Relaxed structures: PtAu2Zn

In PtAu2Zn, one Zn atom in 8 was replaced by Mg, Cu or Hg. All runs used one cell of 32 atoms, in which the atoms and the lattice relaxed.

PtAu2Zn (P4mm), relaxed in PBEsol:
{"group": "P4mm", "cell": {"a": 2.869, "c": 7.551}, "sites": [["Au", "1a", 0, 0, 0.544], ["Au", "1b", 0.5, 0.5, 0.2675], ["Pt", "1a", 0, 0, 0.0015], ["Zn", "1b", 0.5, 0.5, 0.7861]]}

PtAu2Zn (P4mm), relaxed in HSE06:
{"group": "P4mm", "cell": {"a": 2.914, "c": 7.529}, "sites": [["Au", "1a", 0, 0, 0.5433], ["Au", "1b", 0.5, 0.5, 0.2668], ["Pt", "1a", 0, 0, 0.0002], ["Zn", "1b", 0.5, 0.5, 0.7888]]}

PtAu2Zn (P4mm), relaxed in HSE12s:
{"group": "P4mm", "cell": {"a": 2.916, "c": 7.526}, "sites": [["Au", "1a", 0, 0, 0.5431], ["Au", "1b", 0.5, 0.5, 0.2664], ["Pt", "1a", 0, 0, 0.9999], ["Zn", "1b", 0.5, 0.5, 0.7897]]}

Mg substituting for Zn in PtAu2Zn (P4mm), 1 in 8, relaxed in r2SCAN:
{"group": "I4mm", "cell": {"a": 8.168, "c": 15.332}, "sites": [["Au", "2a", 0, 0, 0.3668], ["Au", "2a", 0, 0, 0.8676], ["Au", "4b", 0, 0.5, 0.3662], ["Au", "8c", 0.2499, 0.2499, 0.8669], ["Au", "8d", 0, 0.2489, 0.7271], ["Au", "8d", 0, 0.2524, 0.2289], ["Mg", "2a", 0, 0, 0.1077], ["Pt", "8d", 0, 0.2498, 0.5003], ["Pt", "8d", 0, 0.2522, 0.999], ["Zn", "2a", 0, 0, 0.6058], ["Zn", "4b", 0, 0.5, 0.1061], ["Zn", "8c", 0.2496, 0.2496, 0.1057]]}

Mg substituting for Zn in PtAu2Zn (P4mm), 1 in 8, relaxed in PBEsol:
{"group": "I4mm", "cell": {"a": 8.105, "c": 15.223}, "sites": [["Au", "2a", 0, 0, 0.3663], ["Au", "2a", 0, 0, 0.867], ["Au", "4b", 0, 0.5, 0.366], ["Au", "8c", 0.2499, 0.2499, 0.8664], ["Au", "8d", 0, 0.249, 0.7278], ["Au", "8d", 0, 0.2526, 0.2297], ["Mg", "2a", 0, 0, 0.1084], ["Pt", "8d", 0, 0.2498, 0.4992], ["Pt", "8d", 0, 0.2522, 0.9979], ["Zn", "2a", 0, 0, 0.6065], ["Zn", "4b", 0, 0.5, 0.1068], ["Zn", "8c", 0.2497, 0.2497, 0.1064]]}

Mg substituting for Zn in PtAu2Zn (P4mm), 1 in 8, relaxed in HSE06:
{"group": "I4mm", "cell": {"a": 8.242, "c": 15.135}, "sites": [["Au", "2a", 0, 0, 0.3664], ["Au", "2a", 0, 0, 0.8678], ["Au", "4b", 0, 0.5, 0.3662], ["Au", "8c", 0.2499, 0.2499, 0.8668], ["Au", "8d", 0, 0.249, 0.7284], ["Au", "8d", 0, 0.2521, 0.2297], ["Mg", "2a", 0, 0, 0.1067], ["Pt", "8d", 0, 0.2498, 0.4997], ["Pt", "8d", 0, 0.2521, 0.9989], ["Zn", "2a", 0, 0, 0.6051], ["Zn", "4b", 0, 0.5, 0.1056], ["Zn", "8c", 0.2499, 0.2499, 0.1051]]}

Mg substituting for Zn in PtAu2Zn (P4mm), 1 in 8, relaxed in HSE12s:
{"group": "I4mm", "cell": {"a": 8.255, "c": 15.099}, "sites": [["Au", "2a", 0, 0, 0.3665], ["Au", "2a", 0, 0, 0.868], ["Au", "4b", 0, 0.5, 0.3664], ["Au", "8c", 0.2499, 0.2499, 0.8669], ["Au", "8d", 0, 0.249, 0.7285], ["Au", "8d", 0, 0.252, 0.2296], ["Mg", "2a", 0, 0, 0.1061], ["Pt", "8d", 0, 0.2499, 0.4998], ["Pt", "8d", 0, 0.2521, 0.9992], ["Zn", "2a", 0, 0, 0.6046], ["Zn", "4b", 0, 0.5, 0.1052], ["Zn", "8c", 0.2499, 0.2499, 0.6047]]}

Cu substituting for Zn in PtAu2Zn (P4mm), 1 in 8, relaxed in r2SCAN:
{"group": "I4mm", "cell": {"a": 8.231, "c": 14.952}, "sites": [["Au", "2a", 0, 0, 0.3673], ["Au", "2a", 0, 0, 0.8651], ["Au", "4b", 0, 0.5, 0.3667], ["Au", "8c", 0.2494, 0.2494, 0.3663], ["Au", "8d", 0, 0.25, 0.2274], ["Au", "8d", 0, 0.2504, 0.7262], ["Cu", "2a", 0, 0, 0.11], ["Pt", "8d", 0, 0.2486, 0.9994], ["Pt", "8d", 0, 0.2499, 0.5019], ["Zn", "2a", 0, 0, 0.607], ["Zn", "4b", 0, 0.5, 0.1057], ["Zn", "8c", 0.246, 0.246, 0.1061]]}

Cu substituting for Zn in PtAu2Zn (P4mm), 1 in 8, relaxed in PBEsol:
{"group": "I4mm", "cell": {"a": 8.148, "c": 14.912}, "sites": [["Au", "2a", 0, 0, 0.367], ["Au", "2a", 0, 0, 0.8647], ["Au", "4b", 0, 0.5, 0.3664], ["Au", "8c", 0.2495, 0.2495, 0.3661], ["Au", "8d", 0, 0.2498, 0.2281], ["Au", "8d", 0, 0.2504, 0.7269], ["Cu", "2a", 0, 0, 0.11], ["Pt", "8d", 0, 0.2486, 0.9985], ["Pt", "8d", 0, 0.25, 0.5006], ["Zn", "2a", 0, 0, 0.6075], ["Zn", "4b", 0, 0.5, 0.1066], ["Zn", "8c", 0.2461, 0.2461, 0.1069]]}

Cu substituting for Zn in PtAu2Zn (P4mm), 1 in 8, relaxed in HSE06:
{"group": "I4mm", "cell": {"a": 8.262, "c": 14.923}, "sites": [["Au", "2a", 0, 0, 0.3672], ["Au", "2a", 0, 0, 0.8655], ["Au", "4b", 0, 0.5, 0.3669], ["Au", "8c", 0.2495, 0.2495, 0.3665], ["Au", "8d", 0, 0.2503, 0.2287], ["Au", "8d", 0, 0.2503, 0.7275], ["Cu", "2a", 0, 0, 0.1101], ["Pt", "8d", 0, 0.2487, 0.9987], ["Pt", "8d", 0, 0.2497, 0.501], ["Zn", "2a", 0, 0, 0.6063], ["Zn", "4b", 0, 0.5, 0.1048], ["Zn", "8c", 0.246, 0.246, 0.1053]]}

Cu substituting for Zn in PtAu2Zn (P4mm), 1 in 8, relaxed in HSE12s:
{"group": "I4mm", "cell": {"a": 8.275, "c": 14.889}, "sites": [["Au", "2a", 0, 0, 0.3672], ["Au", "2a", 0, 0, 0.8657], ["Au", "4b", 0, 0.5, 0.3671], ["Au", "8c", 0.2496, 0.2496, 0.3666], ["Au", "8d", 0, 0.2503, 0.7276], ["Au", "8d", 0, 0.2504, 0.2288], ["Cu", "2a", 0, 0, 0.1102], ["Pt", "8d", 0, 0.2488, 0.9989], ["Pt", "8d", 0, 0.2496, 0.5012], ["Zn", "2a", 0, 0, 0.6059], ["Zn", "4b", 0, 0.5, 0.1044], ["Zn", "8c", 0.246, 0.246, 0.1049]]}

Hg substituting for Zn in PtAu2Zn (P4mm), 1 in 8, relaxed in r2SCAN:
{"group": "I4mm", "cell": {"a": 8.2, "c": 15.379}, "sites": [["Au", "2a", 0, 0, 0.3669], ["Au", "2a", 0, 0, 0.8669], ["Au", "4b", 0, 0.5, 0.3673], ["Au", "8c", 0.2495, 0.2495, 0.8666], ["Au", "8d", 0, 0.2472, 0.726], ["Au", "8d", 0, 0.2598, 0.233], ["Hg", "2a", 0, 0, 0.113], ["Pt", "8d", 0, 0.2487, 0.4999], ["Pt", "8d", 0, 0.2563, 0.9965], ["Zn", "2a", 0, 0, 0.6051], ["Zn", "4b", 0, 0.5, 0.1056], ["Zn", "8c", 0.2493, 0.2493, 0.6044]]}

Hg substituting for Zn in PtAu2Zn (P4mm), 1 in 8, relaxed in PBEsol:
{"group": "I4mm", "cell": {"a": 8.135, "c": 15.255}, "sites": [["Au", "2a", 0, 0, 0.3665], ["Au", "2a", 0, 0, 0.8665], ["Au", "4b", 0, 0.5, 0.3666], ["Au", "8c", 0.2497, 0.2497, 0.8663], ["Au", "8d", 0, 0.2475, 0.7271], ["Au", "8d", 0, 0.2586, 0.2331], ["Hg", "2a", 0, 0, 0.1124], ["Pt", "8d", 0, 0.2488, 0.4989], ["Pt", "8d", 0, 0.2561, 0.9956], ["Zn", "2a", 0, 0, 0.6061], ["Zn", "4b", 0, 0.5, 0.1065], ["Zn", "8c", 0.2493, 0.2493, 0.6055]]}

Hg substituting for Zn in PtAu2Zn (P4mm), 1 in 8, relaxed in HSE06:
{"group": "I4mm", "cell": {"a": 8.229, "c": 15.342}, "sites": [["Au", "2a", 0, 0, 0.367], ["Au", "2a", 0, 0, 0.8671], ["Au", "4b", 0, 0.5, 0.3672], ["Au", "8c", 0.2496, 0.2496, 0.8668], ["Au", "8d", 0, 0.2476, 0.7279], ["Au", "8d", 0, 0.2586, 0.2336], ["Hg", "2a", 0, 0, 0.1122], ["Pt", "8d", 0, 0.2489, 0.4991], ["Pt", "8d", 0, 0.2559, 0.9961], ["Zn", "2a", 0, 0, 0.6046], ["Zn", "4b", 0, 0.5, 0.1049], ["Zn", "8c", 0.2493, 0.2493, 0.6037]]}

Hg substituting for Zn in PtAu2Zn (P4mm), 1 in 8, relaxed in HSE12s:
{"group": "I4mm", "cell": {"a": 8.245, "c": 15.295}, "sites": [["Au", "2a", 0, 0, 0.3671], ["Au", "2a", 0, 0, 0.8672], ["Au", "4b", 0, 0.5, 0.3673], ["Au", "8c", 0.2496, 0.2496, 0.8669], ["Au", "8d", 0, 0.2476, 0.728], ["Au", "8d", 0, 0.2586, 0.2336], ["Hg", "2a", 0, 0, 0.1121], ["Pt", "8d", 0, 0.2489, 0.4993], ["Pt", "8d", 0, 0.2559, 0.9963], ["Zn", "2a", 0, 0, 0.6042], ["Zn", "4b", 0, 0.5, 0.1044], ["Zn", "8c", 0.2494, 0.2494, 0.6033]]}
